Computed properties of Zn3Cd3Sn5GeAs12 (P1)

This crystal was modelled from MgCdGe2As4 (I-4) by rearranging the Mg and Cd atoms into a pattern of space group P1, then replacing Mg by Zn, then replacing 83.3% of the Ge by Sn in an ordered pattern.

The geometry is from r2SCAN (our DFT code, 500 eV cutoff). Single-point runs followed with the hybrid HSE06 (VASP).

Computing times, on virtual CPUs of a shared AMD EPYC server
Method | k-points | One run
r2SCAN (our DFT code) | 3×3×3 | 2.5 min on 4 CPUs
r2SCAN (VASP) | 3×3×3 | not given
r2SCAN+rVV10 (our DFT code) | 3×3×3 | 94 s on 2 CPUs
HSE06 (VASP) | 2×2×2 | not given
CAM-B3LYP (our DFT code) | 2×2×2 | 1.7 min on 4 CPUs
One run is the wall time to compute the 24-atom cell from scratch, at fixed geometry with those k-points, plus any analysis of its bands, orbitals and charges, which differs between methods.

The crystal is triclinic, P1 (No. 1), with a = 7.261 Å, b = 7.262 Å, c = 13.340 Å, α = 100.6°, β = 100.6°, γ = 109.0°. Its sites are Zn (0.005, 0.003, 0.0052), (0.334, 0.337, 0.6716), (0.083, 0.583, 0.1594); Cd (0.661, 0.657, 0.3218), (0.420, 0.916, 0.8349), (0.749, 0.252, 0.5062); Ge (0.501, 0.496, 0.9973); Sn (0.837, 0.837, 0.6717), (0.163, 0.168, 0.3315), (0.921, 0.423, 0.8436), (0.248, 0.751, 0.4973), (0.580, 0.076, 0.1593); As (0.715, 0.455, 0.1500), (0.043, 0.804, 0.8455), (0.368, 0.137, 0.5085), (0.637, 0.856, 0.9986), (0.976, 0.220, 0.6749), (0.276, 0.544, 0.3216), (0.533, 0.301, 0.8344), (0.872, 0.630, 0.4997), (0.197, 0.945, 0.1610), (0.143, 0.372, 0.0097), (0.452, 0.694, 0.6640), (0.785, 0.044, 0.3321).

Method | Band gap (eV) | Formation energy (eV/atom) | Volume per atom (Å³)
r2SCAN | 0.12 | −0.214 | 26.29
HSE06 | 0.49 | n/a | n/a

The r2SCAN gap is so narrow that the bands may be crossed or inverted. CAM-B3LYP typically makes a semiconductor's gap 2.5 eV too wide. The hybrid CAM-B3LYP in our DFT code disagrees on the band gap, giving 2.60 eV.

At 0 K, the machine-learned potential MACE-MPA-0 finds no imaginary vibration at the zone centre. Its r2SCAN energy of mixing from ZnCdGe2As4 and ZnCdSn2As4 in the P1 structure is +4 meV/atom.